Relaxed structures: Ca2Zn4Ga3Si

One point defect at a time was put into Ca2Zn4Ga3Si: Ca vacancy; Zn vacancy (site 3 of 3). The perfect cell has 30 atoms. Its lattice was held, and the atoms relaxed.

Ca2Zn4Ga3Si (P-4m2), relaxed in r2SCAN:
{"group": "P-4m2", "cell": {"a": 4.17, "c": 10.7}, "sites": [["Ca", "2g", 0, 0.5, 0.7498], ["Ga", "1c", 0.5, 0.5, 0.5], ["Ga", "2g", 0, 0.5, 0.1359], ["Si", "1d", 0, 0, 0.5], ["Zn", "1a", 0, 0, 0], ["Zn", "1b", 0.5, 0.5, 0], ["Zn", "2g", 0, 0.5, 0.3642]]}

Ca2Zn4Ga3Si (P-4m2), relaxed in PBEsol:
{"group": "P-4m2", "cell": {"a": 4.139, "c": 10.65}, "sites": [["Ca", "2g", 0, 0.5, 0.7492], ["Ga", "1c", 0.5, 0.5, 0.5], ["Ga", "2g", 0, 0.5, 0.1362], ["Si", "1d", 0, 0, 0.5], ["Zn", "1a", 0, 0, 0], ["Zn", "1b", 0.5, 0.5, 0], ["Zn", "2g", 0, 0.5, 0.3639]]}

Ca2Zn4Ga3Si (P-4m2), relaxed in r2SCAN+D4:
{"group": "P-4m2", "cell": {"a": 4.146, "c": 10.68}, "sites": [["Ca", "2g", 0, 0.5, 0.7497], ["Ga", "1c", 0.5, 0.5, 0.5], ["Ga", "2g", 0, 0.5, 0.1361], ["Si", "1d", 0, 0, 0.5], ["Zn", "1a", 0, 0, 0], ["Zn", "1b", 0.5, 0.5, 0], ["Zn", "2g", 0, 0.5, 0.3639]]}

A neutral Ca vacancy in Ca2Zn4Ga3Si (P-4m2), 30-atom cell, relaxed in r2SCAN:
29
Lattice="4.1704 4.1704 0 -8.3408 4.1704 0 0 0 10.6998" pbc="T T T"
Zn -4.17 4.17 0.015
Zn -2.085 6.256 0.012
Ga -2.038 4.126 1.454
Ga -6.303 4.214 1.454
Ga 2.085 4.17 1.485
Ca -4.169 6.256 2.691
Ca -0.001 6.256 2.691
Zn -2.029 4.126 3.89
Zn -6.312 4.215 3.89
Zn 2.085 4.17 3.889
Ga -2.056 2.071 5.349
Ga 2.056 2.1 5.349
Si -4.17 4.17 5.329
Ga -2.085 6.256 5.326
Si 0.018 4.163 5.366
Si 4.152 4.178 5.366
Zn -4.169 2.087 6.786
Zn 0 2.085 6.841
Zn -4.172 6.254 6.786
Ca -6.258 4.167 8.01
Ca -2.083 4.174 8.01
Ca 2.085 4.17 8.035
Ga -4.194 2.114 9.226
Ga -4.147 6.227 9.226
Ga 0 2.085 9.289
Zn -2.113 2.067 10.688
Zn 0.023 4.198 10.687
Zn -6.228 6.274 10.688
Zn -4.193 8.313 10.687

A neutral Ca vacancy in Ca2Zn4Ga3Si (P-4m2), 30-atom cell, relaxed in PBEsol:
29
Lattice="4.1392 4.1392 0 -8.2784 4.1392 0 0 0 10.6499" pbc="T T T"
Zn -4.139 4.139 0.025
Zn -2.07 6.209 0.022
Ga -2.012 4.085 1.448
Ga -6.266 4.194 1.448
Ga 2.07 4.139 1.486
Ca -4.145 2.075 2.679
Ca -4.134 6.204 2.679
Zn -2.011 4.094 3.867
Zn 2.07 4.139 3.873
Zn -6.267 4.185 3.867
Ga -2.047 2.057 5.33
Ga 2.047 2.082 5.33
Si -4.139 4.139 5.299
Si 0.018 4.137 5.344
Si 4.121 4.142 5.344
Ga -2.07 6.209 5.297
Zn -4.142 2.076 6.761
Zn 0 2.07 6.812
Zn -4.136 6.202 6.761
Ca -6.213 4.137 7.972
Ca -2.066 4.141 7.972
Ca 2.07 4.139 7.992
Ga -4.169 2.104 9.18
Ga 0 2.07 9.239
Ga -4.109 6.175 9.18
Zn -2.1 2.045 10.63
Zn 0.029 4.17 10.631
Zn -6.178 6.234 10.63
Zn -4.168 8.248 10.631

A neutral Zn vacancy (site 3 of 3) in Ca2Zn4Ga3Si (P-4m2), 30-atom cell, relaxed in r2SCAN:
29
Lattice="4.1704 4.1704 0 -8.3408 4.1704 0 0 0 10.6998" pbc="T T T"
Ga -6.349 4.179 1.378
Ga -2.173 4.132 1.479
Ga 1.972 4.224 1.481
Ca -4.267 6.263 2.642
Ca -0.065 2.092 2.677
Ca -0.152 6.263 2.67
Zn -6.374 4.187 3.84
Zn -2.226 4.138 3.965
Zn 1.961 4.222 3.961
Si -4.293 4.168 5.322
Si -0.126 4.183 5.297
Si 4.04 4.153 5.294
Ga -6.262 6.234 5.314
Ga -2.174 6.306 5.31
Ga -0.127 2.072 6.654
Zn -0.005 6.255 6.659
Zn -4.201 6.265 6.788
Ca 2.011 4.13 7.961
Ca -6.309 4.175 7.986
Ca -2.164 4.215 7.957
Ga -0.036 6.249 9.139
Ga -0.105 2.096 9.178
Ga -4.243 6.258 9.24
Zn -2.175 2.092 10.658
Zn 1.989 2.136 10.673
Zn -4.226 4.139 10.658
Zn -0.096 4.185 10.661
Zn 4.041 4.197 10.666
Zn -2.124 6.222 10.658

A neutral Zn vacancy (site 3 of 3) in Ca2Zn4Ga3Si (P-4m2), 30-atom cell, relaxed in PBEsol:
29
Lattice="4.1392 4.1392 0 -8.2784 4.1392 0 0 0 10.6499" pbc="T T T"
Ga -6.299 4.145 1.379
Ga -2.154 4.099 1.477
Ga 1.961 4.194 1.484
Ca -4.232 6.213 2.647
Ca -0.047 2.077 2.653
Ca -0.155 6.213 2.651
Zn -6.309 4.149 3.828
Zn -2.195 4.041 3.948
Zn 1.963 4.247 3.952
Ga 2.008 2.066 5.293
Si 4.032 4.123 5.268
Si -4.247 4.15 5.293
Si -0.114 4.155 5.269
Ga -2.142 6.226 5.294
Zn -4.065 2.078 6.608
Ga -0.239 2.061 6.622
Zn -4.193 6.222 6.75
Ca -6.27 4.145 7.93
Ca 1.985 4.084 7.935
Ca -2.149 4.202 7.932
Ga -0.108 2.079 9.135
Ga -0.035 6.207 9.08
Ga -4.214 6.211 9.191
Zn -2.164 2.075 10.608
Zn 1.975 2.119 10.627
Zn -4.194 4.106 10.608
Zn -0.093 4.159 10.61
Zn 4.011 4.163 10.621
Zn -2.107 6.176 10.605

A neutral Zn vacancy (site 3 of 3) in Ca2Zn4Ga3Si (P-4m2), 30-atom cell, relaxed in r2SCAN+D4:
29
Lattice="4.1458 4.1458 0 -8.2916 4.1458 0 0 0 10.68" pbc="T T T"
Ga -6.31 4.154 1.38
Ga -2.16 4.106 1.478
Ga 1.961 4.2 1.482
Ca -4.241 6.225 2.641
Ca -0.061 2.081 2.671
Ca -0.151 6.225 2.666
Zn -6.332 4.161 3.833
Zn -2.21 4.101 3.954
Zn 1.953 4.208 3.953
Ga 2.056 2.056 5.305
Si -4.263 4.146 5.312
Si 4.02 4.129 5.285
Si -0.123 4.158 5.287
Ga -2.16 6.261 5.302
Zn -4.137 2.075 6.644
Ga -0.146 2.06 6.645
Zn -4.182 6.229 6.777
Ca 1.995 4.104 7.946
Ca -2.151 4.193 7.943
Ca -6.274 4.151 7.967
Ga -0.035 6.213 9.117
Ga -0.106 2.083 9.159
Ga -4.219 6.222 9.219
Zn -2.163 2.079 10.637
Zn -4.202 4.115 10.638
Zn -0.095 4.161 10.641
Zn 4.018 4.171 10.648
Zn -2.112 6.187 10.637
Zn 1.977 2.122 10.654
